Relaxed structures: MoP2

Shear strain was applied to MoP2 between [001] and [010]. The strain is the decrease of the right angle between them, in hundredths of a radian. Only the atoms relaxed in the strained cells.

MoP2 (Cmc21), relaxed in SOGGA11 (VASP):
{"group": "Cmc2_1", "cell": {"a": 3.159, "b": 11.18, "c": 5.011}, "sites": [["Mo", "4a", 0, 0.0942, 0.5002], ["P", "4a", 0, 0.2978, 0.6977], ["P", "4a", 0, 0.4304, 0.3799]]}

MoP2 (Cmc21), +2.25% shear strain between [001] and [010], relaxed in r2SCAN (our DFT code):
{"group": "Cm", "cell": {"a": 11.196, "b": 3.163, "c": 5.001, "beta": 91.29}, "sites": [["Mo", "2a", 0.0934, 0, 0.0004], ["Mo", "2a", 0.4068, 0.5, 0.4998], ["P", "2a", 0.0685, 0.5, 0.3803], ["P", "2a", 0.2008, 0.5, 0.6989], ["P", "2a", 0.3, 0, 0.1949], ["P", "2a", 0.4306, 0, 0.8814]]}

MoP2 (Cmc21), +2.25% shear strain between [001] and [010], relaxed in PBEsol (our DFT code):
{"group": "Cm", "cell": {"a": 11.14, "b": 3.125, "c": 4.953, "beta": 91.29}, "sites": [["Mo", "2a", 0.0932, 0, 0.9988], ["Mo", "2a", 0.4069, 0.5, 0.4986], ["P", "2a", 0.0694, 0.5, 0.38], ["P", "2a", 0.2036, 0.5, 0.7002], ["P", "2a", 0.2973, 0, 0.1965], ["P", "2a", 0.4296, 0, 0.8815]]}

MoP2 (Cmc21), +2.25% shear strain between [001] and [010], relaxed in SOGGA11 (VASP):
{"group": "Cm", "cell": {"a": 11.182, "b": 3.158, "c": 5.012, "beta": 91.29}, "sites": [["Mo", "2a", 0.0942, 0, 0.0004], ["Mo", "2a", 0.4058, 0.5, 0.5], ["P", "2a", 0.0692, 0.5, 0.3793], ["P", "2a", 0.2026, 0.5, 0.6994], ["P", "2a", 0.2982, 0, 0.196], ["P", "2a", 0.4299, 0, 0.8804]]}

MoP2 (Cmc21), +2.25% shear strain between [001] and [010], relaxed in r2SCAN+D3(BJ)-ATM (our DFT code):
{"group": "Cm", "cell": {"a": 11.163, "b": 3.151, "c": 4.98, "beta": 91.29}, "sites": [["Mo", "2a", 0.0934, 0, 0.0001], ["Mo", "2a", 0.4068, 0.5, 0.4995], ["P", "2a", 0.0688, 0.5, 0.3803], ["P", "2a", 0.2013, 0.5, 0.699], ["P", "2a", 0.2995, 0, 0.1951], ["P", "2a", 0.4303, 0, 0.8815]]}

MoP2 (Cmc21), +2.25% shear strain between [001] and [010], relaxed in HSE06 (our DFT code):
{"group": "Cm", "cell": {"a": 11.13, "b": 3.127, "c": 4.962, "beta": 91.29}, "sites": [["Mo", "2a", 0.0934, 0, 0.9998], ["Mo", "2a", 0.4067, 0.5, 0.4991], ["P", "2a", 0.0687, 0.5, 0.3803], ["P", "2a", 0.2019, 0.5, 0.6995], ["P", "2a", 0.2989, 0, 0.1955], ["P", "2a", 0.4304, 0, 0.8813]]}

MoP2 (Cmc21), +2.25% shear strain between [001] and [010], relaxed in LDA (SIESTA):
{"group": "Cm", "cell": {"a": 11.123, "b": 3.117, "c": 4.944, "beta": 91.29}, "sites": [["Mo", "2a", 0.0933, 0, 0.9989], ["Mo", "2a", 0.4068, 0.5, 0.4986], ["P", "2a", 0.0695, 0.5, 0.3801], ["P", "2a", 0.2036, 0.5, 0.7001], ["P", "2a", 0.2973, 0, 0.1965], ["P", "2a", 0.4295, 0, 0.8815]]}

MoP2 (Cmc21), +4.5% shear strain between [001] and [010], relaxed in r2SCAN (our DFT code):
{"group": "Cm", "cell": {"a": 11.198, "b": 3.163, "c": 5.002, "beta": 92.58}, "sites": [["Mo", "2a", 0.0933, 0, 0.0007], ["Mo", "2a", 0.407, 0.5, 0.4994], ["P", "2a", 0.0681, 0.5, 0.3796], ["P", "2a", 0.2011, 0.5, 0.7011], ["P", "2a", 0.3004, 0, 0.193], ["P", "2a", 0.4301, 0, 0.8817]]}

MoP2 (Cmc21), +4.5% shear strain between [001] and [010], relaxed in PBEsol (our DFT code):
{"group": "Cm", "cell": {"a": 11.142, "b": 3.125, "c": 4.954, "beta": 92.58}, "sites": [["Mo", "2a", 0.0931, 0, 0.9989], ["Mo", "2a", 0.407, 0.5, 0.4983], ["P", "2a", 0.069, 0.5, 0.3793], ["P", "2a", 0.204, 0.5, 0.7023], ["P", "2a", 0.2978, 0, 0.1947], ["P", "2a", 0.429, 0, 0.882]]}

MoP2 (Cmc21), +4.5% shear strain between [001] and [010], relaxed in SOGGA11 (VASP):
{"group": "Cm", "cell": {"a": 11.184, "b": 3.158, "c": 5.013, "beta": 92.58}, "sites": [["Mo", "2a", 0.0941, 0, 0.0007], ["Mo", "2a", 0.4059, 0.5, 0.4998], ["P", "2a", 0.0689, 0.5, 0.3786], ["P", "2a", 0.203, 0.5, 0.7012], ["P", "2a", 0.2987, 0, 0.1944], ["P", "2a", 0.4294, 0, 0.8809]]}

MoP2 (Cmc21), +4.5% shear strain between [001] and [010], relaxed in r2SCAN+D3(BJ)-ATM (our DFT code):
{"group": "Cm", "cell": {"a": 11.165, "b": 3.151, "c": 4.981, "beta": 92.58}, "sites": [["Mo", "2a", 0.0933, 0, 0.0004], ["Mo", "2a", 0.4069, 0.5, 0.4992], ["P", "2a", 0.0684, 0.5, 0.3796], ["P", "2a", 0.2017, 0.5, 0.7012], ["P", "2a", 0.2999, 0, 0.1932], ["P", "2a", 0.4297, 0, 0.8819]]}

MoP2 (Cmc21), +4.5% shear strain between [001] and [010], relaxed in HSE06 (our DFT code):
{"group": "Cm", "cell": {"a": 11.132, "b": 3.127, "c": 4.963, "beta": 92.58}, "sites": [["Mo", "2a", 0.0933, 0, 0.0001], ["Mo", "2a", 0.4069, 0.5, 0.4988], ["P", "2a", 0.0683, 0.5, 0.3796], ["P", "2a", 0.2023, 0.5, 0.7017], ["P", "2a", 0.2994, 0, 0.1937], ["P", "2a", 0.4299, 0, 0.8817]]}

MoP2 (Cmc21), +4.5% shear strain between [001] and [010], relaxed in LDA (SIESTA):
{"group": "Cm", "cell": {"a": 11.125, "b": 3.117, "c": 4.944, "beta": 92.58}, "sites": [["Mo", "2a", 0.0932, 0, 0.9991], ["Mo", "2a", 0.407, 0.5, 0.4984], ["P", "2a", 0.0691, 0.5, 0.3793], ["P", "2a", 0.204, 0.5, 0.7021], ["P", "2a", 0.2977, 0, 0.1948], ["P", "2a", 0.429, 0, 0.882]]}

MoP2 (Cmc21), +6.75% shear strain between [001] and [010], relaxed in r2SCAN (our DFT code):
{"group": "Cm", "cell": {"a": 11.201, "b": 3.163, "c": 5.004, "beta": 93.87}, "sites": [["Mo", "2a", 0.0932, 0, 0.0011], ["Mo", "2a", 0.4072, 0.5, 0.4989], ["P", "2a", 0.0678, 0.5, 0.3789], ["P", "2a", 0.2014, 0.5, 0.7035], ["P", "2a", 0.3009, 0, 0.1912], ["P", "2a", 0.4295, 0, 0.882]]}

MoP2 (Cmc21), +6.75% shear strain between [001] and [010], relaxed in PBEsol (our DFT code):
{"group": "Cm", "cell": {"a": 11.146, "b": 3.125, "c": 4.955, "beta": 93.87}, "sites": [["Mo", "2a", 0.093, 0, 0.9991], ["Mo", "2a", 0.4073, 0.5, 0.4981], ["P", "2a", 0.0686, 0.5, 0.3785], ["P", "2a", 0.2044, 0.5, 0.7046], ["P", "2a", 0.2983, 0, 0.1929], ["P", "2a", 0.4284, 0, 0.8823]]}

MoP2 (Cmc21), +6.75% shear strain between [001] and [010], relaxed in SOGGA11 (VASP):
{"group": "Cm", "cell": {"a": 11.188, "b": 3.158, "c": 5.015, "beta": 93.87}, "sites": [["Mo", "2a", 0.0939, 0, 0.0009], ["Mo", "2a", 0.4062, 0.5, 0.4994], ["P", "2a", 0.0686, 0.5, 0.3779], ["P", "2a", 0.2034, 0.5, 0.7033], ["P", "2a", 0.2991, 0, 0.1929], ["P", "2a", 0.4289, 0, 0.8812]]}

MoP2 (Cmc21), +6.75% shear strain between [001] and [010], relaxed in r2SCAN+D3(BJ)-ATM (our DFT code):
{"group": "Cm", "cell": {"a": 11.169, "b": 3.151, "c": 4.983, "beta": 93.87}, "sites": [["Mo", "2a", 0.0932, 0, 0.0008], ["Mo", "2a", 0.4072, 0.5, 0.4988], ["P", "2a", 0.068, 0.5, 0.3789], ["P", "2a", 0.202, 0.5, 0.7036], ["P", "2a", 0.3004, 0, 0.1914], ["P", "2a", 0.4292, 0, 0.8822]]}

MoP2 (Cmc21), +6.75% shear strain between [001] and [010], relaxed in HSE06 (our DFT code):
{"group": "Cm", "cell": {"a": 11.135, "b": 3.127, "c": 4.965, "beta": 93.87}, "sites": [["Mo", "2a", 0.0932, 0, 0.0005], ["Mo", "2a", 0.4071, 0.5, 0.4984], ["P", "2a", 0.0679, 0.5, 0.3789], ["P", "2a", 0.2026, 0.5, 0.7041], ["P", "2a", 0.2999, 0, 0.1918], ["P", "2a", 0.4293, 0, 0.882]]}

MoP2 (Cmc21), +6.75% shear strain between [001] and [010], relaxed in LDA (SIESTA):
{"group": "Cm", "cell": {"a": 11.128, "b": 3.117, "c": 4.946, "beta": 93.87}, "sites": [["Mo", "2a", 0.0931, 0, 0.9993], ["Mo", "2a", 0.4073, 0.5, 0.4982], ["P", "2a", 0.0687, 0.5, 0.3784], ["P", "2a", 0.2043, 0.5, 0.7042], ["P", "2a", 0.2982, 0, 0.1931], ["P", "2a", 0.4284, 0, 0.8824]]}
